Computed properties of PtNiCu2 (Cm)

The starting structure is that of Cu (Fm-3m), with 1/4 of the Cu replaced by Pt and 1/4 of the Cu replaced by Ni in one ordered arrangement.

PBEsol: plane-wave DFT, gave the structure
PET-OMat-S: machine-learned potential, relaxed for itself
r2SCAN: meta-GGA DFT, at the PBEsol geometry

Computing times, on virtual CPUs of a shared Intel Xeon (Granite Rapids) server
Method | k-points | One run
PBEsol | 14×14×8 | 61 s on 16 CPUs
r2SCAN | 14×14×8 | 2.8 min on 6 CPUs
PET-OMat-S | n/a | under 1 s on 1 CPU
One run is the wall time to compute the 4-atom cell from scratch, at fixed geometry with those k-points, plus any analysis of its bands, orbitals and charges, which differs between methods.

The density of states is a broadened average over interpolated bands, and can be 20% or more from the value at the Fermi level itself. The Fermi velocity is from interpolated bands, which at times puts it 10 to 20% too low. The spins were started parallel, and another order may lie lower.

data_PtNiCu2
_symmetry_space_group_name_H-M 'Cm'
_symmetry_Int_Tables_number 8
_cell_length_a 8.474
_cell_length_b 2.648
_cell_length_c 4.422
_cell_angle_alpha 90
_cell_angle_beta 101.31
_cell_angle_gamma 90
loop_
_atom_site_label
_atom_site_fract_x
_atom_site_fract_y
_atom_site_fract_z
Ni1 0.7487 0 0.2505
Cu1 0.0015 0 0.9952
Cu2 0.2519 0 0.763
Pt1 0.4979 0 0.4913

Property | PBEsol | PET-OMat-S | r2SCAN
Formation energy (eV/atom) | −0.046 | −0.061 | n/a
Spin moment per atom (μB) | 0.05 | n/a | 0.16
Volume per atom (Å³) | 12.16 | 12.64 | n/a
Bulk modulus (GPa) | n/a | 179 | n/a
Density of states at E_F (states/eV per atom) | 0.91 | n/a | 0.75
Mean Fermi velocity (10⁵ m/s) | 2.7 | n/a | 3.2

It has no band gap in PBEsol, and the states at the Fermi level are mainly Ni d and Pt d. With 18×18×11 k-points in place of 14×14×8, PBEsol gives a spin moment per atom of 0.08 μB.

At 0 K, PET-OMat-S finds no imaginary vibration in a supercell of 32 atoms.